Relaxed structures: Ga3Te4

In Ga3Te4, one Ga atom in 12 (6-fold site) was replaced by Ge or Sn. All runs used one cell of 28 atoms, in which the atoms and the lattice relaxed.

Ga3Te4 (I41/amd), relaxed in PBEsol:
{"group": "I4_1/amd", "origin": 2, "cell": {"a": 8.222, "c": 11.661}, "sites": [["Ga", "4b", 0, 0.25, 0.375], ["Ga", "8c", 0, 0, 0], ["Te", "16h", 0, 0.0135, 0.7573]]}

Ge substituting for Ga (6-fold site) in Ga3Te4 (I41/amd), 1 in 12, relaxed in PBEsol:
{"group": "P2/m", "cell": {"a": 8.252, "b": 8.268, "c": 11.606, "beta": 90.12}, "sites": [["Ga", "1b", 0, 0.5, 0], ["Ga", "1e", 0.5, 0.5, 0], ["Ga", "1g", 0.5, 0, 0.5], ["Ga", "2m", 0.2555, 0, 0.1236], ["Ga", "2n", 0.2549, 0.5, 0.3732], ["Ga", "4o", 0.2459, 0.25, 0.7492], ["Ge", "1c", 0, 0, 0.5], ["Te", "2m", 0.0111, 0, 0.7493], ["Te", "2m", 0.4814, 0, 0.7436], ["Te", "2n", 0.0118, 0.5, 0.7569], ["Te", "2n", 0.4817, 0.5, 0.7585], ["Te", "4o", 0.2506, 0.2657, 0.9931], ["Te", "4o", 0.2542, 0.24, 0.5058]]}

Sn substituting for Ga (6-fold site) in Ga3Te4 (I41/amd), 1 in 12, relaxed in PBEsol:
{"group": "P2/m", "cell": {"a": 8.284, "b": 8.262, "c": 11.739, "beta": 90.25}, "sites": [["Ga", "1b", 0, 0.5, 0], ["Ga", "1c", 0, 0, 0.5], ["Ga", "1e", 0.5, 0.5, 0], ["Ga", "2m", 0.2435, 0, 0.1229], ["Ga", "2n", 0.2513, 0.5, 0.3689], ["Ga", "4o", 0.2481, 0.2503, 0.7546], ["Sn", "1g", 0.5, 0, 0.5], ["Te", "2m", 0.0147, 0, 0.7431], ["Te", "2m", 0.4837, 0, 0.7572], ["Te", "2n", 0.0135, 0.5, 0.7611], ["Te", "2n", 0.4841, 0.5, 0.7592], ["Te", "4o", 0.2356, 0.2491, 0.51], ["Te", "4o", 0.2488, 0.2659, 0.9944]]}
